Relaxed structures from a DFT study of Hf on As's site in As2Se3 (P21/c)

They can include metastable forms and reference structures, such as a clean host or a free molecule. Learned potentials proposed many of the starting structures, and made any amorphous part.

A periodic cell (As23HfSe36, charge -3), relaxed in HSE06:
60
Lattice="0 9.9959 0 0.1042 0 12.0943 12.9675 0 0.0064" pbc="T T T"
As 3.706 6.756 0.136
As 8.09 6.788 0.09
As 12.349 6.95 0.112
Se 4.415 8.754 1.219
Se 8.625 8.84 1.197
Se 0.028 8.967 1.241
Se 6.321 2.083 1.438
Se 2.028 2.065 1.456
Se 10.639 1.893 1.588
Se 6.554 5.796 1.736
Se 2.107 5.979 1.785
Se 10.823 6.034 1.778
As 5.958 7.85 2.844
As 1.558 8.059 2.849
As 10.213 8.089 2.839
As 4.908 3.251 3.046
As 9.101 2.876 3.18
As 0.717 2.997 3.236
Se 8.392 0.765 4.187
Se 0.117 0.922 4.269
Se 4.567 6.892 4.568
Se 0.203 7.017 4.55
Se 8.896 6.989 4.558
Se 4.734 0.648 4.664
Se 6.432 3.794 4.719
Se 2.397 3.685 4.829
Se 10.685 3.662 4.815
As 6.698 1.538 5.738
As 11.423 1.673 5.918
As 2.921 1.673 5.989
As 5.953 8.134 6.155
As 1.587 8.247 6.166
As 10.251 8.269 6.155
Se 10.884 6.233 7.225
Se 6.577 6.053 7.297
Se 2.19 6.172 7.25
Se 12.633 2.947 7.516
Se 4.197 2.948 7.592
Se 8.973 3.033 7.734
Se 0.082 9.22 7.693
Se 4.429 8.968 7.838
Se 8.625 9.037 7.773
As 3.81 6.879 8.871
As 8.143 6.911 8.88
As 12.439 6.94 8.913
As 7.315 2.06 9.134
As 2.812 1.955 9.323
Hf 10.893 2.602 9.545
Se 6.699 4.104 10.205
Se 2.211 4.044 10.301
Se 11.465 4.903 10.31
Se 6.746 7.915 10.593
Se 2.475 7.964 10.596
Se 11.154 8.201 10.572
Se 8.914 1.07 10.707
Se 12.786 1.258 10.833
Se 4.48 1.231 10.89
As 0.598 3.196 11.934
As 5.147 3.279 11.936
As 9.571 3.05 11.957

A periodic cell (As23HfSe36, charge +1), relaxed in DD-RSH-CAM:
60
Lattice="0 9.9959 0 0.1042 0 12.0943 12.9675 0 0.0064" pbc="T T T"
As 12.524 6.723 0.199
As 3.831 6.757 0.173
As 8.19 6.796 0.175
Se 0.199 8.788 1.178
Se 4.46 8.811 1.196
Se 8.859 8.828 1.205
Se 1.834 2.071 1.409
Se 6.207 2.09 1.478
Se 10.508 2.08 1.482
Se 2.315 5.938 1.875
Se 10.974 5.946 1.893
Se 6.65 5.984 1.857
As 6.049 8.077 2.85
As 1.729 8.037 2.875
As 10.442 8.073 2.856
As 0.503 3.051 3.169
As 9.07 3.105 3.161
As 4.868 3.095 3.259
Se 12.88 0.916 4.089
Se 8.454 0.96 4.065
Se 4.331 0.965 4.222
Se 0.346 6.995 4.582
Se 4.722 7.061 4.614
Se 9.057 7.117 4.61
Se 2.106 3.788 4.818
Se 10.63 3.745 4.865
Se 6.448 3.848 4.932
As 11.224 1.604 5.706
As 2.721 1.748 5.865
As 7.082 1.743 5.866
As 1.725 8.174 6.207
As 10.573 8.197 6.171
As 6.056 8.314 6.208
Se 2.412 6.138 7.233
Se 11.025 6.143 7.27
Se 6.931 6.36 7.26
Se 12.51 2.562 7.487
Se 4.069 2.901 7.539
Se 8.538 2.931 7.573
Se 4.516 9.04 7.917
Se 9.101 9.266 7.865
Se 0.231 8.955 7.958
As 12.624 6.848 8.937
As 3.954 6.926 8.903
As 8.436 7.167 8.957
Hf 10.801 1.766 9.245
As 6.984 1.99 9.216
As 2.714 1.861 9.252
Se 1.991 3.927 10.205
Se 6.484 4.072 10.239
Se 10.682 4.076 10.246
Se 2.558 7.913 10.621
Se 11.251 7.89 10.645
Se 6.933 8.025 10.647
Se 12.652 1.062 10.867
Se 4.346 1.189 10.902
Se 8.646 1.162 10.86
As 0.442 3.107 11.869
As 4.923 3.255 11.938
As 9.226 3.247 11.974

A periodic cell (As23HfSe36, net moment 1 μB), relaxed in DD-RSH-CAM:
60
Lattice="0 9.9959 0 0.1042 0 12.0943 12.9675 0 0.0064" pbc="T T T"
As 3.827 6.74 0.203
As 8.11 6.74 0.235
As 12.467 6.704 0.229
Se 0.181 8.775 1.174
Se 4.429 8.796 1.234
Se 8.783 8.809 1.208
Se 1.801 2.052 1.329
Se 10.542 2.083 1.442
Se 6.245 2.071 1.452
Se 2.306 5.935 1.909
Se 6.592 5.962 1.966
Se 10.936 5.976 1.961
As 1.704 8.039 2.882
As 6.019 8.084 2.903
As 10.378 8.125 2.877
As 0.53 3.061 3.108
As 9.129 3.124 3.126
As 4.908 3.063 3.24
Se 12.912 0.947 4.064
Se 8.554 0.994 4.093
Se 4.366 0.947 4.23
Se 0.327 7.007 4.601
Se 2.158 3.781 4.75
Se 4.684 7.103 4.674
Se 9.038 7.267 4.702
Se 10.687 3.82 4.812
Se 6.479 3.835 4.905
As 11.292 1.699 5.695
As 2.727 1.745 5.833
As 7.175 1.768 5.895
As 1.708 8.167 6.232
As 10.634 8.363 6.217
As 6.047 8.312 6.278
Se 2.394 6.125 7.245
Se 10.948 6.244 7.266
Se 6.82 6.288 7.307
Se 12.597 2.695 7.441
Se 4.075 2.889 7.509
Se 8.576 3.039 7.563
Se 9.349 9.525 7.923
Se 0.229 8.946 8.004
Se 4.492 9.03 7.975
As 3.934 6.9 8.928
Hf 10.825 1.584 8.989
As 12.548 6.828 8.958
As 8.293 6.899 9.061
As 2.727 1.84 9.222
As 7.049 2.03 9.199
Se 10.72 3.976 10.128
Se 1.969 3.895 10.164
Se 6.502 4.086 10.27
Se 11.177 7.839 10.682
Se 2.536 7.875 10.653
Se 6.832 7.886 10.707
Se 12.637 0.977 10.782
Se 8.689 1.194 10.822
Se 4.365 1.17 10.867
As 0.366 3.045 11.768
As 4.933 3.221 11.936
As 9.288 3.282 11.908

A periodic cell (As23HfSe36, charge -1), relaxed in DD-RSH-CAM:
60
Lattice="0 9.9959 0 0.1042 0 12.0943 12.9675 0 0.0064" pbc="T T T"
As 3.793 6.735 0.199
As 8.002 6.697 0.197
As 12.391 6.716 0.212
Se 0.126 8.771 1.179
Se 8.678 8.769 1.194
Se 1.825 1.99 1.313
Se 4.382 8.776 1.258
Se 6.322 2.047 1.439
Se 10.583 2.077 1.438
Se 2.251 5.917 1.889
Se 6.497 5.884 1.989
Se 10.885 5.974 1.96
As 1.656 8.018 2.873
As 5.95 8.007 2.927
As 10.281 8.12 2.862
As 0.587 3.017 3.099
As 9.171 3.119 3.125
As 4.993 3.029 3.231
Se 12.947 0.928 4.09
Se 8.625 0.99 4.13
Se 4.497 0.913 4.302
Se 0.295 6.985 4.603
Se 2.232 3.741 4.723
Se 4.594 7.067 4.695
Se 8.984 7.301 4.732
Se 10.736 3.859 4.782
Se 6.556 3.838 4.872
As 11.329 1.748 5.709
As 2.806 1.72 5.838
As 7.236 1.773 5.916
As 1.686 8.146 6.226
As 10.615 8.415 6.211
As 5.984 8.277 6.28
Se 2.347 6.11 7.261
Se 10.9 6.285 7.258
Se 12.659 2.77 7.421
Se 6.675 6.224 7.365
Se 4.11 2.903 7.518
Se 8.638 3.108 7.549
Se 9.384 9.635 7.89
Se 0.203 8.957 7.991
Se 4.438 9.017 7.972
Hf 10.865 1.626 8.925
As 3.899 6.883 8.942
As 8.209 6.818 9.034
As 12.484 6.849 8.961
As 2.772 1.85 9.237
As 7.107 2.16 9.212
Se 10.815 4.002 10.148
Se 2.008 3.899 10.187
Se 6.587 4.206 10.324
Se 12.663 0.965 10.742
Se 11.088 7.845 10.675
Se 2.498 7.882 10.662
Se 6.786 7.875 10.692
Se 8.748 1.256 10.792
Se 4.42 1.17 10.856
As 0.387 3.014 11.762
As 9.358 3.324 11.91
As 5.003 3.21 11.954

A periodic cell (As23HfSe36, charge -2, net moment 1 μB), relaxed in DD-RSH-CAM:
60
Lattice="0 9.9959 0 0.1042 0 12.0943 12.9675 0 0.0064" pbc="T T T"
As 3.72 6.77 0.135
As 8.136 6.777 0.102
As 12.361 6.933 0.122
Se 4.415 8.774 1.215
Se 8.64 8.823 1.208
Se 0.041 8.955 1.23
Se 6.294 2.084 1.446
Se 1.995 2.057 1.457
Se 10.659 1.903 1.584
Se 6.58 5.866 1.759
Se 2.139 5.98 1.793
Se 10.836 6.033 1.793
As 5.971 7.918 2.847
As 1.562 8.059 2.85
As 10.24 8.089 2.854
As 4.936 3.268 3.055
As 9.131 2.889 3.168
As 0.684 3.002 3.221
Se 8.396 0.782 4.144
Se 0.104 0.926 4.264
Se 0.201 7.016 4.544
Se 4.67 0.756 4.558
Se 4.598 6.894 4.561
Se 8.922 7.001 4.572
Se 2.365 3.729 4.811
Se 10.676 3.662 4.831
Se 6.453 3.799 4.798
As 6.696 1.565 5.676
As 11.42 1.667 5.911
As 2.87 1.724 5.969
As 5.957 8.115 6.168
As 1.575 8.24 6.167
As 10.316 8.245 6.164
Se 2.179 6.165 7.244
Se 10.914 6.203 7.229
Se 6.651 6.095 7.267
Se 12.621 2.947 7.51
Se 4.174 2.943 7.594
Se 0.072 9.203 7.702
Se 8.89 3.047 7.76
Se 4.43 8.966 7.839
Se 8.725 9.048 7.813
As 3.786 6.883 8.86
As 8.217 6.946 8.88
As 12.456 6.922 8.926
As 7.284 2.006 9.173
As 2.766 1.938 9.302
Hf 10.873 2.578 9.527
Se 2.207 4.03 10.29
Se 6.652 4.035 10.271
Se 11.464 4.886 10.321
Se 6.802 7.915 10.594
Se 2.471 7.958 10.594
Se 11.154 8.171 10.583
Se 8.906 1.038 10.726
Se 12.777 1.248 10.832
Se 4.418 1.174 10.881
As 9.566 3.035 11.949
As 0.574 3.201 11.913
As 5.05 3.225 11.909

A periodic cell (As23HfSe36, charge -3), relaxed in DD-RSH-CAM:
60
Lattice="0 9.9959 0 0.1042 0 12.0943 12.9675 0 0.0064" pbc="T T T"
As 3.705 6.758 0.136
As 8.088 6.79 0.091
As 12.347 6.949 0.113
Se 4.414 8.755 1.22
Se 8.623 8.841 1.198
Se 0.026 8.965 1.242
Se 6.321 2.081 1.441
Se 2.029 2.063 1.454
Se 10.638 1.893 1.588
Se 6.554 5.798 1.737
Se 2.107 5.98 1.784
Se 10.821 6.035 1.778
As 5.956 7.851 2.845
As 1.556 8.059 2.85
As 10.21 8.09 2.84
As 4.912 3.247 3.05
As 9.103 2.878 3.181
As 0.72 2.998 3.233
Se 8.395 0.766 4.19
Se 0.119 0.925 4.268
Se 4.567 6.893 4.568
Se 0.204 7.015 4.551
Se 8.897 6.987 4.559
Se 4.735 0.654 4.661
Se 6.436 3.795 4.722
Se 2.399 3.687 4.827
Se 10.687 3.664 4.816
As 6.701 1.538 5.739
As 11.427 1.674 5.917
As 2.922 1.677 5.988
As 5.953 8.135 6.155
As 1.587 8.245 6.167
As 10.25 8.267 6.157
Se 10.882 6.232 7.226
Se 6.574 6.052 7.3
Se 2.189 6.171 7.251
Se 12.636 2.947 7.514
Se 4.196 2.95 7.591
Se 8.969 3.036 7.728
Se 0.081 9.217 7.693
Se 4.428 8.967 7.835
Se 8.623 9.035 7.771
As 3.809 6.878 8.87
As 8.139 6.908 8.881
As 12.436 6.937 8.913
As 7.315 2.062 9.132
As 2.815 1.954 9.322
Hf 10.892 2.6 9.541
Se 6.697 4.104 10.207
Se 2.212 4.041 10.302
Se 11.462 4.901 10.312
Se 6.747 7.916 10.593
Se 2.476 7.965 10.596
Se 11.154 8.2 10.572
Se 8.914 1.071 10.704
Se 12.788 1.258 10.833
Se 4.482 1.228 10.888
As 0.598 3.195 11.933
As 5.146 3.275 11.937
As 9.57 3.049 11.958
